Relaxed structures: WSSe

Biaxial strain was applied to WSSe in the (0001) plane. Positive strain is tensile. The atoms and the rest of the lattice relaxed, so that the only stress is the imposed one.

WSSe (P63mc), -2% biaxial strain in the (0001) plane, relaxed in PBE+D3(BJ):
{"group": "P6_3mc", "cell": {"a": 3.151, "c": 12.526}, "sites": [["S", "2b", "1/3", "2/3", 0.6203], ["Se", "2b", "1/3", "2/3", 0.8845], ["W", "2b", "1/3", "2/3", 0.2452]]}

WSSe (P63mc), -1% biaxial strain in the (0001) plane, relaxed in PBE+D3(BJ):
{"group": "P6_3mc", "cell": {"a": 3.183, "c": 12.482}, "sites": [["S", "2b", "1/3", "2/3", 0.6209], ["Se", "2b", "1/3", "2/3", 0.884], ["W", "2b", "1/3", "2/3", 0.2452]]}

WSSe (P63mc), +1% biaxial strain in the (0001) plane, relaxed in PBE+D3(BJ):
{"group": "P6_3mc", "cell": {"a": 3.247, "c": 12.395}, "sites": [["S", "2b", "1/3", "2/3", 0.6219], ["Se", "2b", "1/3", "2/3", 0.883], ["W", "2b", "1/3", "2/3", 0.2452]]}

WSSe (P63mc), +2% biaxial strain in the (0001) plane, relaxed in PBE+D3(BJ):
{"group": "P6_3mc", "cell": {"a": 3.279, "c": 12.353}, "sites": [["S", "2b", "1/3", "2/3", 0.6223], ["Se", "2b", "1/3", "2/3", 0.8825], ["W", "2b", "1/3", "2/3", 0.2452]]}

WSSe (P63mc), +2% biaxial strain in the (0001) plane, other dimensions held, relaxed in PBE+D3(BJ):
{"group": "P6_3mc", "cell": {"a": 3.279, "c": 12.437}, "sites": [["S", "2b", "1/3", "2/3", 0.6231], ["Se", "2b", "1/3", "2/3", 0.8817], ["W", "2b", "1/3", "2/3", 0.2452]]}
